Monoclinic ScVO4 from first principles

This crystal was modelled from InVO4 (P2/c) by replacing In by Sc.

PBEsol: plane-wave DFT (our DFT code), gave the structure
HSE06: hybrid DFT (our DFT code), at the PBEsol geometry
rev-vdW-DF2+U: plane-wave DFT (VASP; U = 4 eV on V d), at the PBEsol geometry

Computing times, on virtual CPUs of a shared AMD EPYC server
Method | k-points | One run
PBEsol (our DFT code) | 5×4×5 | 21 s on 1 CPU
rev-vdW-DF2+U (VASP) | 5×4×5 | not given
r2SCAN (our DFT code) | 5×4×5 | 32 s on 1 CPU
TASK (VASP) | 5×4×5 | not given
r2SCANh (VASP) | 3×2×3 | not given
HSE06 (our DFT code) | 3×2×3 | 28 s on 1 CPU
One run is the wall time to compute the 12-atom cell from scratch, at fixed geometry with those k-points, plus any analysis of its bands, orbitals and charges, which differs between methods.

A machine-learned potential finds that this structure, once disturbed, distorts and gains at least 10 meV per atom.

The crystal is monoclinic (P2/c). Its primitive cell in extended XYZ format, in Å:
12
Lattice="4.7412 0 -0.2023 0 5.1939 0 -0.4394 0 4.9138" pbc="T T T"
O 1.135 0.486 0.45
O 3.167 4.708 4.261
O 3.387 0.486 1.804
O 0.915 4.708 2.907
O 1.035 2.205 2.389
O 3.267 2.989 2.323
O 3.487 2.205 -0.134
O 0.815 2.989 4.846
V 2.041 3.614 3.584
V 2.261 1.58 1.127
Sc -0.33 1.288 3.685
Sc -0.11 3.906 1.228

At 0 K, PBEsol finds no imaginary vibration at the zone centre, though the machine-learned potential PET-OMat-S finds it unstable against strain.

Property | Method and value
Band gap (eV) | PBEsol gives 1.86, HSE06 gives 3.35, rev-vdW-DF2+U gives 2.24
Formation energy (eV/atom) | PBEsol gives −2.907
Volume per atom (Å³) | PBEsol gives 10.05
Mean static permittivity | PBEsol gives 42.7
Bulk modulus (GPa) | PBEsol gives 160

In PBEsol the gap is indirect; the valence edge is mainly O p; the conduction edge is mainly V d. In VASP, PBEsol gives a mean static permittivity of 37.8. The machine-learned potential PET-OMat-S disagrees on the volume per atom, giving 10.91 Å³.

A sample of this composition has been made, with a cell that fits I41/amd (quoted by Errandonea et al., 2018).